Relaxed structures: K5NaSb2O8

The amount of N in K5NaSb2O8 was varied, by putting it in place of one O atom (site 2 of 4) in cells of 32 and 16 atoms. In each cell the atoms and the lattice relaxed.

N substituting for O (site 2 of 4) in K5NaSb2O8 (P2), 6.25% N, spin-polarized, relaxed in PBEsol (VASP):
32
Lattice="4.7035 0.0082 5.5626 0.0201 7.4486 -0.006 -7.9627 -0.0257 5.3074" pbc="T T T"
K -0.432 0.744 1.343
K -0.409 4.26 1.283
O -2.473 5.353 2.194
O -2.834 0.751 2.63
O 1.28 6.956 2.84
N 0.82 2.343 3.159
Sb -4.399 0.949 4.018
K -4.371 4.633 4.01
Na -1.297 2.053 4.074
K 1.952 4.685 4.114
K -1.192 6.443 4.072
Sb 1.964 0.952 4.155
O -3.298 2.297 4.966
O 3.053 2.334 5.093
O -3.688 6.919 5.282
O -5.948 0.753 5.418
O 2.655 6.922 5.406
O 0.397 0.743 5.581
O -6.255 5.348 5.828
O 0.068 5.345 5.964
K -5.147 3.009 6.71
Sb -5.171 6.696 6.723
K -2.033 0.725 6.795
K -2.01 4.207 6.791
K 1.14 3.006 6.873
Sb 1.14 6.704 6.866
O -4.094 5.338 7.622
O -4.43 0.722 8.067
O -0.349 6.919 8.309
O -0.805 2.302 8.631
Na -2.853 2.053 9.511
K -2.807 6.433 9.494

N substituting for O (site 2 of 4) in K5NaSb2O8 (P2), 12.5% N, spin-polarized, relaxed in PBEsol (VASP):
16
Lattice="-1.6472 -0.017 5.4521 6.3616 0.0319 0.1161 0.0379 7.4776 -0.0121" pbc="T T T"
O 2.042 0.757 0.149
O 1.743 5.389 0.514
K 2.833 3.042 1.417
K 5.977 4.327 1.407
Sb 2.81 6.746 1.422
K 5.93 0.78 1.464
O 3.891 5.395 2.321
O 3.531 0.742 2.778
O 1.294 6.971 2.847
N 0.812 2.342 3.17
K 1.975 4.704 4.122
K -1.161 6.461 4.066
Sb 1.953 0.944 4.167
Na 5.043 2.086 4.198
O 3.029 2.334 5.105
O 2.677 6.951 5.417
